Relaxed structures: BaCdAsF

Films of BaCdAsF with (100) faces were cut to different thicknesses. Each has the bulk's composition, and bare surfaces. Indices refer to the conventional cell of the ordered crystal (P4/nmm). The in-plane lattice was held at the bulk's, and all atoms relaxed.

The (100) surface of BaCdAsF (P4/nmm), 4.4 Å film, relaxed in r2SCAN (VASP) (doubtful):
8
Lattice="4.4266 0 0 0 9.5755 0 0 0 15.1893" pbc="T T F"
As 0 3.233 6.438
Cd 2.213 4.676 6.531
F 2.213 9.236 6.543
Ba 0 8.037 6.951
Ba 2.213 1.538 8.238
F 0 0.339 8.646
Cd 0 4.899 8.658
As 2.213 6.343 8.751

The (100) surface of BaCdAsF (P4/nmm), 4.4 Å film, relaxed in PBEsol (VASP):
8
Lattice="4.3785 0 0 0 9.411 0 0 0 15.1893" pbc="T T F"
As 0 3.189 6.388
Cd 2.189 4.638 6.539
F 2.189 9.054 6.56
Ba 0 7.871 6.991
Ba 2.189 1.54 8.198
F 0 0.357 8.63
Cd 0 4.773 8.65
As 2.189 6.222 8.801

The (100) surface of BaCdAsF (P4/nmm), 6.6 Å film, relaxed in r2SCAN (VASP):
12
Lattice="4.4266 0 0 0 9.5755 0 0 0 17.3785" pbc="T T F"
As 0 3.325 6.291
Cd 2.213 4.63 6.552
F 2.213 9.372 6.597
Ba 0 8.136 6.653
F 0 0.105 8.689
Ba 2.213 1.544 8.689
Cd 0 4.69 8.689
As 2.213 6.56 8.689
Ba 0 8.136 10.725
Cd 2.213 4.63 10.827
F 2.213 9.372 10.781
As 0 3.325 11.087

The (100) surface of BaCdAsF (P4/nmm), 6.6 Å film, relaxed in PBEsol (VASP):
12
Lattice="4.3785 0 0 0 9.411 0 0 0 17.3785" pbc="T T F"
As 0 3.257 6.292
Cd 2.189 4.575 6.584
F 2.189 9.207 6.598
Ba 0 7.979 6.67
F 0 0.101 8.689
Ba 2.189 1.523 8.689
Cd 0 4.596 8.689
As 2.189 6.475 8.689
Ba 0 7.979 10.709
Cd 2.189 4.575 10.795
F 2.189 9.207 10.78
As 0 3.257 11.086

The (100) surface of BaCdAsF (P4/nmm), 8.8 Å film, relaxed in r2SCAN (VASP) (doubtful):
16
Lattice="4.4266 0 0 0 9.5755 0 0 0 19.5678" pbc="T T F"
As 0 3.232 6.401
Cd 2.213 4.582 6.543
F 2.213 9.273 6.538
Ba 0 8.052 6.686
Ba 2.213 1.454 8.566
As 2.213 6.498 8.641
Cd 0 4.731 8.701
F 0 9.568 8.701
F 2.213 0.007 10.867
As 0 3.078 10.927
Cd 2.213 4.844 10.867
Ba 0 8.122 11.002
Ba 2.213 1.524 12.882
F 0 0.302 13.03
Cd 0 4.993 13.024
As 2.213 6.343 13.167

The (100) surface of BaCdAsF (P4/nmm), 8.8 Å film, relaxed in PBEsol (VASP):
16
Lattice="4.3785 0 0 0 9.411 0 0 0 19.5678" pbc="T T F"
As 0 3.194 6.414
F 2.189 9.11 6.548
Cd 2.189 4.555 6.592
Ba 0 7.896 6.711
Ba 2.189 1.44 8.573
Cd 0 4.66 8.719
As 2.189 6.432 8.68
F 0 9.403 8.701
Cd 2.189 4.751 10.849
F 2.189 0.008 10.866
As 0 2.979 10.888
Ba 0 7.971 10.995
Ba 2.189 1.515 12.857
F 0 0.301 13.02
Cd 0 4.856 12.976
As 2.189 6.217 13.153
